Magnetic moments of Mn2Nb4Si5 (Ibam)

The starting structure is that of Ti4Cr2Ge5 (Ibam), with Cr replaced by Mn, Ti replaced by Nb, and Ge replaced by Si.

Method
VASP relaxed the atoms and the lattice in PBE, with PBE PAW potentials (Si, Mn_pv, Nb_pv), a 520 eV cutoff, Gaussian smearing of 0.1 eV and 5×5×5 k-points along the computed cell's own vectors. The spins are collinear and spin–orbit coupling is left out, so no moment has an orbital part. An atom's moment is the part within a sphere round it, so the atoms' moments needn't add up to the cell's. In a test, such moments on V to Ni lay typically 0.2 to 0.4 μB from measured ordered moments. In a test, a search of spin orders like the one below ended with antiparallel spins for three in four known antiferromagnets, and with parallel ones for seven in eight ferromagnets.

Computing times, on virtual CPUs of a shared server
Method | k-points | Work | Runs | Total CPU time
PBE (VASP) | 5×5×5 | 1 cell of 22 atoms, relaxed | 6 | 5.4 h
A total includes any relaxation, mostly from another method's geometry, and further runs for band edges, spin states, other properties or references, whose cells and meshes can differ.

The PBE formation energy is against the pure elements, each relaxed by the same method, and has no fitted corrections. In a test on known compounds, such values lay typically 0.05 eV per atom from measured enthalpies, and over 0.18 in one case of ten. It doesn't show whether the crystal is stable against other compounds.

Structure
The crystal is orthorhombic (Ibam). Its 22-atom cell in POSCAR format:
Mn2Nb4Si5
1.0
0 0 4.9981
7.9237 0 0
-3.9619 8.0649 2.4991
Si Mn Nb
10 4 8
Direct
0.2186 0.9855 0.5628
0.7814 0.0145 0.4372
0.2814 0.4227 0.4372
0.7186 0.5773 0.5628
0.4276 0.6542 0.1448
0.5724 0.3458 0.8552
0.0724 0.5094 0.8552
0.9276 0.4906 0.1448
0.25 0 0
0.75 0 0
0.9446 0.3054 0.6108
0.5554 0.6946 0.3892
0.0554 0.6946 0.3892
0.4446 0.3054 0.6108
0.3576 0.0305 0.2848
0.6424 0.9695 0.7152
0.1424 0.7458 0.7152
0.8576 0.2542 0.2848
0.0631 0.194 0.8739
0.9369 0.806 0.1261
0.4369 0.3201 0.1261
0.5631 0.6799 0.8739

Spin moments in μB, in the same order of atoms:
PBE: 0.01 −0.01 −0.01 0.01 0.02 −0.02 −0.02 0.02 0.00 0.00 2.08 −2.08 −2.08 2.08 −0.06 0.06 0.06 −0.06 0.01 −0.01 −0.01 0.01

Results
Net spin moment of the 22-atom cell: PBE gives 0.00 μB
Formation energy: PBE gives −0.554 eV/atom
Volume: PBE gives 14.52 Å³ per atom

In PBE the state given has antiparallel spins that cancel, and no gap or one of under 0.1 eV. Its spins started with sizes of 4 μB on Mn. The crystal was first relaxed from a start with parallel spins, and two other patterns of signs were then tried at that geometry. The lower lay 30 meV per atom of Mn below the first state, so it was relaxed in its turn and is the one given. The first had parallel spins, with a net moment of 8.39 μB for this cell. An order that wasn't tried may lie lower. The relaxation kept the symmetry of the atoms and their starting spins. Any distortions of under 0.02 Å were then averaged out.